Relaxed structures from a DFT study of B on P's site in GaP (F-43m)

They can include metastable forms, forms that only their symmetry keeps from distorting, and reference structures, such as a clean host or a free molecule. Many lattices were held, and may come from another functional.

A supercell with the defect (1 B, 32 Ga and 31 P atoms, charge -2), relaxed in r2SCAN:
64
Lattice="0 10.9335 0 -10.9335 0 0 0 0 10.9335" pbc="T T T"
Ga -5.49 0 0
Ga -2.71 2.733 0
Ga 0 5.443 0
Ga -5.483 5.451 0.014
Ga -8.2 8.224 0
Ga -2.717 8.216 0.014
Ga -10.763 0.171 0.171
Ga -8.371 2.563 0.17
P -6.861 4.072 1.345
P -1.339 9.595 1.345
B -9.567 1.367 1.366
P -4.1 1.367 1.366
P -1.339 4.072 1.388
P -9.567 6.833 1.366
P -4.1 6.833 1.366
P -6.861 9.595 1.387
Ga -8.371 0.171 2.562
Ga -10.763 2.563 2.562
Ga -2.71 0 2.733
Ga -5.491 2.733 2.733
Ga -8.2 5.443 2.733
Ga -2.718 5.451 2.718
Ga -5.483 8.216 2.718
Ga 0 8.224 2.733
P -6.862 1.346 4.072
P -1.339 1.388 4.072
P -9.588 4.072 4.072
P -4.098 4.097 4.096
P -6.837 6.836 4.096
P -1.363 6.831 4.096
P -9.546 9.595 4.072
P -4.102 9.57 4.096
Ga 0 0 5.443
Ga -8.2 2.733 5.443
Ga -5.483 0.015 5.45
Ga -2.718 2.719 5.45
Ga -10.919 5.451 5.45
Ga -5.471 5.463 5.463
Ga -8.215 8.216 5.45
Ga -2.73 8.204 5.463
P -9.567 1.367 6.833
P -4.1 1.367 6.833
P -6.837 4.097 6.835
P -1.363 4.097 6.831
P -9.567 6.833 6.833
P -4.1 6.833 6.833
P -6.837 9.57 6.831
P -1.363 9.57 6.835
Ga -8.2 0 8.223
Ga -2.717 0.015 8.216
Ga -5.483 2.718 8.216
Ga 0 2.733 8.223
Ga -8.215 5.451 8.216
Ga -2.73 5.463 8.203
Ga -10.919 8.216 8.216
Ga -5.471 8.204 8.203
P -1.339 1.345 9.594
P -6.861 1.388 9.594
P -9.546 4.072 9.594
P -4.102 4.096 9.57
P -6.837 6.831 9.57
P -1.363 6.836 9.57
P -9.588 9.595 9.594
P -4.098 9.57 9.57

A supercell with the defect (1 B, 108 Ga and 107 P atoms, charge -2), relaxed in r2SCAN:
216
Lattice="0 16.4002 0 -16.4002 0 0 0 0 16.4002" pbc="T T T"
Ga -5.456 0.006 0.006
Ga -8.211 2.727 0.006
Ga -10.961 5.44 0.02
Ga -5.463 5.462 0.001
Ga -13.673 8.189 0.006
Ga -8.205 8.195 0.005
Ga -2.729 8.196 0
Ga -16.394 10.944 0.006
Ga -10.938 10.937 0.001
Ga -5.462 10.938 0.004
Ga -8.204 13.671 0
Ga -2.707 13.693 0.017
Ga -16.226 0.174 0.171
Ga -13.843 2.557 0.176
P -12.333 4.067 1.346
P -1.334 15.066 1.343
B -15.036 1.364 1.369
P -9.583 1.366 1.367
P -4.084 1.367 1.366
P -6.834 4.097 1.367
P -1.336 4.069 1.388
P -15.034 6.817 1.367
P -9.573 6.827 1.365
P -4.095 6.828 1.369
P -12.303 9.566 1.367
P -6.833 9.567 1.366
P -1.364 9.567 1.366
P -15.033 12.316 1.366
P -9.572 12.305 1.369
P -4.094 12.307 1.364
P -6.833 15.037 1.366
P -12.331 15.064 1.388
Ga -13.838 0.174 2.559
Ga -16.226 2.562 2.559
Ga -8.21 0.006 2.727
Ga -2.696 -0.001 2.734
Ga -10.969 2.735 2.736
Ga -5.456 2.728 2.727
Ga -13.665 5.431 2.736
Ga -2.708 5.442 2.716
Ga -8.204 5.462 2.734
Ga -16.394 8.19 2.727
Ga -10.938 8.196 2.733
Ga -5.463 8.197 2.73
Ga -13.672 10.944 2.727
Ga -8.204 10.937 2.73
Ga -2.728 10.939 2.733
Ga -10.958 13.692 2.716
Ga -5.461 13.672 2.733
Ga -0.001 13.704 2.734
P -12.331 1.345 4.07
P -6.833 1.367 4.097
P -1.334 1.391 4.067
P -15.055 4.069 4.07
P -9.571 4.097 4.097
P -4.093 4.098 4.097
P -12.304 6.83 4.097
P -6.832 6.832 4.099
P -1.364 6.827 4.097
P -15.033 9.567 4.097
P -9.568 9.568 4.099
P -4.098 9.567 4.098
P -12.303 12.307 4.097
P -6.834 12.302 4.098
P -1.362 12.306 4.095
P -9.574 15.036 4.097
P -4.095 15.038 4.095
P -15.01 15.066 4.067
Ga -10.958 0.018 5.441
Ga -0.001 -0.001 5.429
Ga -13.664 2.736 5.431
Ga -2.707 2.716 5.44
Ga -16.382 5.442 5.441
Ga -13.684 13.693 5.44
Ga -5.461 0.001 5.462
Ga -8.204 2.733 5.463
Ga -10.937 5.464 5.464
Ga -5.461 5.46 5.46
Ga -13.667 8.196 5.463
Ga -8.201 8.199 5.464
Ga -2.726 8.195 5.46
Ga -10.94 10.939 5.46
Ga -5.465 10.935 5.464
Ga 0.001 10.939 5.462
Ga -8.206 13.674 5.46
Ga -2.729 13.671 5.462
P -15.033 1.367 6.817
P -9.572 1.364 6.828
P -4.094 1.37 6.827
P -12.303 4.097 6.83
P -6.832 4.099 6.832
P -1.364 4.098 6.826
P -15.036 6.828 6.828
P -9.567 6.833 6.833
P -4.098 6.832 6.831
P -12.301 9.568 6.832
P -6.833 9.567 6.832
P -1.365 9.567 6.831
P -15.03 12.307 6.827
P -9.568 12.302 6.831
P -4.099 12.301 6.832
P -12.303 15.036 6.826
P -6.834 15.035 6.831
P -1.362 15.038 6.828
Ga -13.672 0.006 8.189
Ga -8.204 0.003 8.196
Ga -2.728 0.001 8.195
Ga -16.394 2.728 8.189
Ga -10.938 2.733 8.196
Ga -5.462 2.73 8.196
Ga -13.667 5.462 8.196
Ga -8.201 5.464 8.2
Ga -2.727 5.46 8.194
Ga -16.397 8.197 8.196
Ga -10.937 8.199 8.2
Ga -5.465 8.198 8.198
Ga -13.671 10.938 8.196
Ga -8.202 10.935 8.198
Ga -2.73 10.935 8.199
Ga -10.94 13.673 8.194
Ga -5.465 13.67 8.199
Ga 0.001 13.672 8.195
P -12.303 1.367 9.567
P -6.833 1.367 9.567
P -1.364 1.367 9.566
P -15.034 4.097 9.567
P -9.569 4.098 9.568
P -4.099 4.099 9.566
P -12.302 6.832 9.568
P -6.834 6.833 9.567
P -1.366 6.832 9.566
P -15.033 9.567 9.567
P -9.567 9.567 9.567
P -4.099 9.567 9.566
P -12.301 12.302 9.566
P -6.833 12.301 9.566
P -1.365 12.302 9.567
P -15.033 15.037 9.566
P -9.568 15.035 9.566
P -4.098 15.035 9.567
Ga -16.394 0.006 10.944
Ga -10.938 0 10.938
Ga -5.463 0.003 10.937
Ga -13.673 2.727 10.945
Ga -8.205 2.729 10.938
Ga -2.729 2.733 10.937
Ga -10.941 5.459 10.941
Ga -5.466 5.464 10.935
Ga 0 5.462 10.938
Ga -13.671 8.195 10.938
Ga -8.203 8.198 10.936
Ga -2.731 8.199 10.934
Ga -16.397 10.937 10.937
Ga -10.937 10.934 10.935
Ga -5.465 10.935 10.935
Ga -13.667 13.671 10.937
Ga -8.201 13.669 10.934
Ga -2.727 13.674 10.939
P -15.034 1.366 12.316
P -9.573 1.369 12.307
P -4.095 1.364 12.306
P -12.304 4.096 12.309
P -6.835 4.098 12.302
P -1.364 4.097 12.304
P -15.032 6.827 12.307
P -9.569 6.831 12.303
P -4.1 6.833 12.301
P -12.302 9.565 12.302
P -6.834 9.567 12.301
P -1.366 9.568 12.302
P -15.036 12.305 12.306
P -9.567 12.3 12.3
P -4.098 12.302 12.302
P -12.304 15.036 12.304
P -6.832 15.035 12.302
P -1.364 15.036 12.307
Ga -8.205 0 13.671
Ga -2.708 0.018 13.692
Ga -10.961 2.714 13.694
Ga -5.463 2.733 13.671
Ga -0.003 2.735 13.702
Ga -13.686 5.44 13.694
Ga -8.207 5.459 13.674
Ga -2.731 5.464 13.67
Ga -10.941 8.193 13.674
Ga -5.466 8.199 13.67
Ga 0 8.196 13.671
Ga -13.667 10.937 13.671
Ga -8.201 10.934 13.67
Ga -2.727 10.94 13.673
Ga -16.382 13.692 13.692
Ga -10.937 13.67 13.67
Ga -5.461 13.673 13.673
Ga -13.665 16.397 13.702
P -6.834 1.367 15.037
P -9.575 4.096 15.037
P -4.097 4.097 15.037
P -12.304 6.825 15.037
P -6.835 6.832 15.035
P -1.364 6.83 15.037
P -15.034 9.566 15.037
P -9.569 9.565 15.035
P -4.099 9.568 15.035
P -12.303 12.304 15.037
P -6.832 12.302 15.035
P -1.364 12.307 15.036
P -9.571 15.036 15.037
P -4.093 15.036 15.036
P -1.336 1.345 15.064
P -12.333 1.387 15.066
P -15.013 4.067 15.066
P -15.055 15.064 15.064
Ga -2.698 2.736 16.398
Ga -0.003 5.431 16.398
Ga -13.664 13.702 16.398
Ga -10.969 16.397 16.398

A supercell with the defect (1 B, 32 Ga and 31 P atoms, charge -2), relaxed in HSE06 with r2SCAN's correction to the forces for the k-mesh:
64
Lattice="0 10.9251 0 -10.9251 0 0 0 0 10.9251" pbc="T T T"
Ga -5.487 0 0.001
Ga -2.707 2.73 0.001
Ga -5.478 5.447 0.014
Ga 0 5.438 0.001
Ga -8.195 8.217 0.001
Ga -2.716 8.209 0.015
Ga -10.755 0.171 0.171
Ga -8.365 2.561 0.171
P -6.855 4.07 1.343
P -1.338 9.588 1.344
B -9.559 1.366 1.365
P -4.096 1.366 1.365
P -1.337 4.069 1.387
P -9.559 6.829 1.365
P -4.096 6.829 1.366
P -6.856 9.588 1.387
Ga -8.365 0.171 2.561
Ga -10.755 2.56 2.561
Ga -2.708 -0.001 2.732
Ga -5.487 2.731 2.731
Ga -8.194 5.438 2.731
Ga -2.716 5.446 2.717
Ga -5.479 8.209 2.717
Ga -0.001 8.217 2.732
P -6.856 1.344 4.068
P -1.338 1.387 4.069
P -9.581 4.069 4.068
P -4.095 4.094 4.093
P -6.831 6.83 4.093
P -1.362 6.826 4.093
P -9.538 9.588 4.069
P -4.099 9.563 4.093
Ga -5.479 0.014 5.447
Ga -0.001 -0.001 5.439
Ga -8.195 2.73 5.439
Ga -2.716 2.716 5.447
Ga -10.911 5.446 5.447
Ga -8.209 8.209 5.447
Ga -5.467 5.458 5.459
Ga -2.728 8.197 5.46
P -9.559 1.366 6.828
P -4.096 1.366 6.828
P -6.831 4.094 6.829
P -1.362 4.094 6.826
P -9.559 6.829 6.828
P -4.097 6.828 6.828
P -6.831 9.563 6.826
P -1.362 9.563 6.83
Ga -8.194 0 8.218
Ga -2.716 0.014 8.21
Ga -5.478 2.717 8.21
Ga 0 2.731 8.218
Ga -8.208 5.447 8.21
Ga -2.728 5.458 8.198
Ga -10.911 8.209 8.21
Ga -5.467 8.197 8.198
P -1.337 1.344 9.587
P -6.855 1.388 9.586
P -9.537 4.07 9.586
P -4.098 4.094 9.562
P -6.831 6.827 9.562
P -1.362 6.83 9.563
P -9.581 9.588 9.587
P -4.095 9.563 9.563

A supercell with the defect (1 B, 32 Ga and 31 P atoms, charge -2), relaxed in PBEsol with r2SCAN's correction to the forces for the k-mesh:
64
Lattice="0 10.9486 0 -10.9486 0 0 0 0 10.9486" pbc="T T T"
Ga -5.5 -0.001 0.001
Ga -2.713 2.736 0.001
Ga -0.001 5.448 0.001
Ga -5.491 5.457 0.016
Ga -8.213 8.235 0.001
Ga -2.722 8.227 0.016
Ga -10.776 0.173 0.172
Ga -8.385 2.564 0.174
P -6.874 4.074 1.343
P -1.335 9.613 1.341
B -9.58 1.369 1.369
P -4.106 1.369 1.368
P -1.337 4.075 1.394
P -9.58 6.843 1.368
P -4.105 6.844 1.368
P -6.874 9.612 1.394
Ga -8.383 0.173 2.564
Ga -10.776 2.565 2.565
Ga -2.712 0 2.737
Ga -5.5 2.736 2.738
Ga -8.213 5.448 2.738
Ga -2.722 5.458 2.723
Ga -5.491 8.227 2.723
Ga 0 8.237 2.737
P -6.874 1.343 4.074
P -1.336 1.396 4.073
P -9.605 4.075 4.074
P -4.103 4.103 4.101
P -6.846 6.845 4.101
P -1.363 6.843 4.1
P -9.552 9.613 4.073
P -4.106 9.585 4.1
Ga 0 0 5.449
Ga -5.491 0.014 5.459
Ga -8.213 2.736 5.45
Ga -2.722 2.722 5.459
Ga -10.935 5.458 5.459
Ga -5.479 5.47 5.471
Ga -8.227 8.227 5.459
Ga -2.734 8.215 5.471
P -9.58 1.369 6.843
P -4.105 1.369 6.842
P -6.847 4.102 6.844
P -1.364 4.102 6.841
P -9.579 6.844 6.842
P -4.105 6.844 6.842
P -6.846 9.585 6.84
P -1.363 9.586 6.843
Ga -8.213 -0.001 8.237
Ga -2.722 0.014 8.228
Ga -5.492 2.721 8.229
Ga -0.001 2.736 8.237
Ga -8.228 5.457 8.229
Ga -2.734 5.47 8.216
Ga -10.934 8.227 8.228
Ga -5.479 8.214 8.216
P -1.337 1.343 9.611
P -6.874 1.394 9.612
P -9.554 4.074 9.611
P -4.107 4.102 9.584
P -6.847 6.841 9.584
P -1.364 6.845 9.583
P -9.605 9.612 9.611
P -4.103 9.585 9.583
